Crystal record: Hg4Al3 (Immm)

This crystal was built from Ag4Al3 (Immm) by replacing Ag by Hg.

Method
We optimised the atoms and lattice with plane-wave PBEsol in our DFT code, keeping the symmetry. For comparison we relaxed it with the hybrid HSE06 (our DFT code) and r2SCAN (our DFT code).

Computing times, on virtual CPUs of a shared AMD EPYC server
Method | k-points | One run
PBEsol (our DFT code) | 11×11×11 | 1.7 min on 1 CPU
r2SCAN (our DFT code) | 11×11×11 | 1.7 min on 1 CPU
HSE06 (our DFT code) | 9×9×9 | 45 s on 16 CPUs
One run is the wall time to compute the 7-atom cell from scratch, at fixed geometry with those k-points, plus any analysis of its bands, orbitals and charges, which differs between methods.

A machine-learned potential finds that this structure, once disturbed, distorts and gains at least 51 meV per atom. HSE06 tends to make a metal's bands too wide and its moments too large, so a GGA is often nearer to measurement. The density of states is a broadened average over interpolated bands, and can be 20% or more from the value at the Fermi level itself.

Properties
Property | PBEsol | HSE06 | r2SCAN
Formation energy (eV/atom) | 0.108 | 0.177 | 0.240
Volume per atom (Å³) | 19.99 | 20.98 | 20.52
Density of states at E_F (states/eV per atom) | 0.37 | 0.34 | 0.36
Highest phonon at Γ (cm⁻¹) | 201 | n/a | 196

It has no band gap in PBEsol. It has none in HSE06 either. Local-orbital LDA in the program SIESTA disagrees on the formation energy, giving −0.070 eV/atom. SOGGA11 in the program VASP has no result, as its relaxation didn't settle in 14 steps. The hybrid HSE12s in our DFT code has no result, as its relaxation didn't settle in 14 steps.

Stability
At 0 K, PBEsol finds a vibration that is very soft or unstable. In PBEsol it is unstable against its elements.

Structure
Orthorhombic, Immm (No. 71), with a = 3.173 Å, b = 4.296 Å, c = 20.531 Å
Al 2a (0, 0, 0), 4i (0, 0, 0.2854)
Hg 4i (0, 0, 0.1503), 4i (0, 0, 0.4283)